Relaxed structures: YNi4B

The amount of Sc in YNi4B was varied, by putting it in place of one Y atom (18-fold site) in cells of 36 and 24 atoms. In each cell the atoms and the lattice relaxed.

Sc substituting for Y (18-fold site) in YNi4B (P6/mmm), 16.7% Sc, relaxed in PBEsol (Quantum ESPRESSO):
{"group": "R-3m", "cell": {"a": 8.473, "c": 20.588}, "sites": [["B", "18f", 0, 0.3316, 0], ["Ni", "18g", 0, 0.3331, 0.5], ["Ni", "18h", 0.0002, 0.5001, 0.0696], ["Ni", "18h", 0.0037, 0.5019, 0.7361], ["Ni", "18h", 0.004, 0.502, 0.5971], ["Sc", "3a", 0, 0, 0], ["Y", "3b", 0, 0, 0.5], ["Y", "6c", 0, 0, 0.1652], ["Y", "6c", 0, 0, 0.3329]]}

Sc substituting for Y (18-fold site) in YNi4B (P6/mmm), 25% Sc, relaxed in PBEsol (Quantum ESPRESSO):
{"group": "P6/mmm", "cell": {"a": 4.882, "c": 13.728}, "sites": [["B", "2c", "1/3", "2/3", 0], ["B", "2d", "1/3", "2/3", 0.5], ["Ni", "4h", "1/3", "2/3", 0.2488], ["Ni", "6i", 0, 0.5, 0.1025], ["Ni", "6i", 0, 0.5, 0.3944], ["Sc", "1a", 0, 0, 0], ["Y", "1b", 0, 0, 0.5], ["Y", "2e", 0, 0, 0.2466]]}

Sc substituting for Y (18-fold site) in YNi4B (P6/mmm), 25% Sc, relaxed in r2SCAN (VASP):
{"group": "P6/mmm", "cell": {"a": 4.914, "c": 13.75}, "sites": [["B", "2c", "1/3", "2/3", 0], ["B", "2d", "1/3", "2/3", 0.5], ["Ni", "4h", "1/3", "2/3", 0.2489], ["Ni", "6i", 0, 0.5, 0.102], ["Ni", "6i", 0, 0.5, 0.3948], ["Sc", "1a", 0, 0, 0], ["Y", "1b", 0, 0, 0.5], ["Y", "2e", 0, 0, 0.2465]]}
